Relaxed structures: Sn2Si3

One point defect at a time was put into Sn2Si3: Si vacancy (site 2 of 6); Si vacancy (site 6 of 6). The perfect cell has 30 atoms. Its lattice was held, and the atoms relaxed.

Sn2Si3 (R3m), relaxed in PBEsol (VASP):
{"group": "R3m", "cell": {"a": 4.162, "c": 50.95}, "sites": [["Si", "3a", 0, 0, 0.2503], ["Si", "3a", 0, 0, 0.2962], ["Si", "3a", 0, 0, 0.4556], ["Si", "3a", 0, 0, 0.5017], ["Si", "3a", 0, 0, 0.6981], ["Si", "3a", 0, 0, 0.8481], ["Sn", "3a", 0, 0, 0.0492], ["Sn", "3a", 0, 0, 0.1045], ["Sn", "3a", 0, 0, 0.6473], ["Sn", "3a", 0, 0, 0.8991]]}

A neutral Si vacancy (site 2 of 6) in Sn2Si3 (R3m), 30-atom cell, relaxed in PBEsol (VASP):
29
Lattice="-6.2424 -3.6041 0 6.2424 -3.6041 0 2.0808 1.2014 16.9835" pbc="T T T"
Sn -2.077 -1.217 0.938
Sn 2.069 -1.19 0.938
Sn 0.004 -4.803 0.96
Si -4.154 -2.404 1.913
Si 0.003 -2.396 1.913
Si 4.155 -2.406 1.882
Si 4.176 -2.395 4.241
Si -4.136 -2.401 4.265
Si 0.015 -2.382 4.265
Sn -2.044 -3.607 5.221
Sn 2.09 -3.599 5.191
Sn 6.258 -3.57 5.221
Si 2.142 -3.569 7.812
Si -2.006 -3.581 7.861
Si 6.3 -3.551 7.861
Si 4.21 -4.764 8.497
Si 2.141 -1.18 8.497
Si 0.104 -4.746 8.654
Si 4.098 -4.794 10.851
Si 2.059 -1.262 10.851
Sn 1.672 -5.871 11.421
Sn -0.087 -2.824 11.421
Sn 4.447 -2.238 11.565
Sn 2.023 -6.011 14.331
Sn -0.033 -2.451 14.331
Sn 4.134 -2.419 14.416
Si -2.122 -3.608 15.308
Si 2.036 -3.63 15.326
Si -0.024 -0.034 15.308

A neutral Si vacancy (site 6 of 6) in Sn2Si3 (R3m), 30-atom cell, relaxed in PBEsol (VASP):
29
Lattice="-6.2424 -3.6041 0 6.2424 -3.6041 0 2.0808 1.2014 16.9835" pbc="T T T"
Sn 0 -4.508 1.201
Sn -1.823 -1.35 1.201
Sn 1.827 -1.348 1.196
Si -4.16 -2.402 1.905
Si 4.163 -2.402 1.905
Si -0.006 -2.406 3.451
Si -4.165 -2.405 4.225
Si 4.158 -2.405 4.225
Sn -1.945 -3.526 5.008
Sn 1.938 -3.525 5.007
Sn -0.003 -0.164 5.007
Si -2.053 -3.588 7.664
Si 2.049 -3.586 7.663
Si -0.001 -0.037 7.663
Si -0.001 -4.814 8.368
Si 4.154 -4.803 8.368
Si 2.086 -1.198 8.382
Si -0.001 -4.818 10.744
Si 4.15 -4.8 10.744
Si 2.091 -1.195 10.767
Sn 2.081 -5.997 11.709
Sn -0.009 -2.408 11.677
Sn 4.17 -2.408 11.709
Sn 2.085 -5.998 14.583
Sn -0.001 -2.403 14.564
Sn 4.172 -2.403 14.583
Si -2.096 -3.613 15.532
Si 2.082 -3.57 15.534
Si 0.03 -0.016 15.534
